Relaxed structures: CaSb2O6

A uniaxial stress strained CaSb2O6 along [1-100]. Positive strain is tensile. The atoms and the rest of the lattice relaxed, so that the only stress is the imposed one.

CaSb2O6 (P-31m), +0.75% uniaxial strain along [1-100], relaxed in PBEsol (VASP):
{"group": "C2/m", "cell": {"a": 5.254, "b": 9.196, "c": 5.014, "beta": 90.13}, "sites": [["Ca", "2a", 0, 0, 0], ["O", "4i", 0.1322, 0.5, 0.2806], ["O", "8j", 0.1827, 0.1842, 0.2803], ["Sb", "4h", 0, 0.3338, 0.5]]}

CaSb2O6 (P-31m), +1.5% uniaxial strain along [1-100], relaxed in PBEsol (VASP):
{"group": "C2/m", "cell": {"a": 5.238, "b": 9.265, "c": 5.003, "beta": 90.27}, "sites": [["Ca", "2a", 0, 0, 0], ["O", "4i", 0.1318, 0.5, 0.2806], ["O", "8j", 0.1817, 0.1846, 0.28], ["Sb", "4h", 0, 0.3343, 0.5]]}

CaSb2O6 (P-31m), +2.25% uniaxial strain along [1-100], relaxed in PBEsol (VASP):
{"group": "C2/m", "cell": {"a": 5.221, "b": 9.333, "c": 4.992, "beta": 90.4}, "sites": [["Ca", "2a", 0, 0, 0], ["O", "4i", 0.1314, 0.5, 0.2807], ["O", "8j", 0.1807, 0.185, 0.2798], ["Sb", "4h", 0, 0.3348, 0.5]]}

CaSb2O6 (P-31m), +2.25% uniaxial strain along [1-100], other dimensions held, relaxed in PBEsol (VASP):
{"group": "C2/m", "cell": {"a": 5.27, "b": 9.333, "c": 5.025, "beta": 90.0}, "sites": [["Ca", "2a", 0, 0, 0], ["O", "4i", 0.1318, 0.5, 0.2821], ["O", "8j", 0.183, 0.185, 0.2815], ["Sb", "4h", 0, 0.3343, 0.5]]}
